Computed properties of Mg3La3Cu2AuZn3 (Imm2)

Mg3La3Cu2AuZn3 was derived from MgLaCuZn (F-43m) by replacing 33.3% of the Cu by Au in an ordered pattern.

Structure relaxed by r2SCAN in a DFT program. Relaxed separately: the hybrid HSE06, PBEsol and the machine-learned potential PET-OMat-S.

Computing times, on virtual CPUs of a shared AMD EPYC server
Method | k-points | One run
r2SCAN | 7×7×7 | 2.2 min on 2 CPUs
PBEsol | 7×7×7 | 2.5 min on 1 CPU
r2SCAN+SOC | 7×7×7 | 1.9 min on 6 CPUs
HSE06 | 7×7×7 | 77 s on 16 CPUs
PET-OMat-S | n/a | under 1 s on 1 CPU
One run is the wall time to compute the 12-atom cell from scratch, at fixed geometry with those k-points, plus any analysis of its bands, orbitals and charges, which differs between methods.

HSE06 tends to make a metal's bands too wide and its moments too large, so a GGA is often nearer to measurement. The density of states is a broadened average over interpolated bands, and can be 20% or more from the value at the Fermi level itself.

The crystal is orthorhombic (Imm2). Its primitive cell in POSCAR format:
Mg3La3Cu2AuZn3
1.0
0 3.5011 3.5011
7.0138 0 0
-3.5069 3.5176 -7.0188
Mg Au Cu Zn La
3 1 2 3 3
Direct
0 0.5004 0
0.3338 0.8337 0.6676
0.6662 0.1661 0.3324
0.5 0.7445 0
0.8344 0.0871 0.6688
0.1656 0.4182 0.3312
0.5 0.2581 0
0.8347 0.5808 0.6694
0.1653 0.9114 0.3306
0 0.0082 0
0.3297 0.3254 0.6593
0.6703 0.6661 0.3407

Formation energy (eV/atom): r2SCAN gives −0.332, HSE06 gives −0.364, PBEsol gives −0.308, PET-OMat-S gives −0.328
Volume per atom (Å³): r2SCAN gives 21.56, HSE06 gives 21.96, PBEsol gives 20.83, PET-OMat-S gives 21.76
Bulk modulus (GPa): PBEsol gives 65, PET-OMat-S gives 58
Density of states within 0.4 eV of E_F (states/eV per atom): r2SCAN gives 0.53, HSE06 gives 0.47, PBEsol gives 0.54
Shear modulus (GPa): PBEsol gives 24, PET-OMat-S gives 16
Debye temperature from elasticity (K): PBEsol gives 230, PET-OMat-S gives 188

It has no band gap in r2SCAN. It has none in HSE06 either.

At 0 K, r2SCAN finds no imaginary vibration at the zone centre.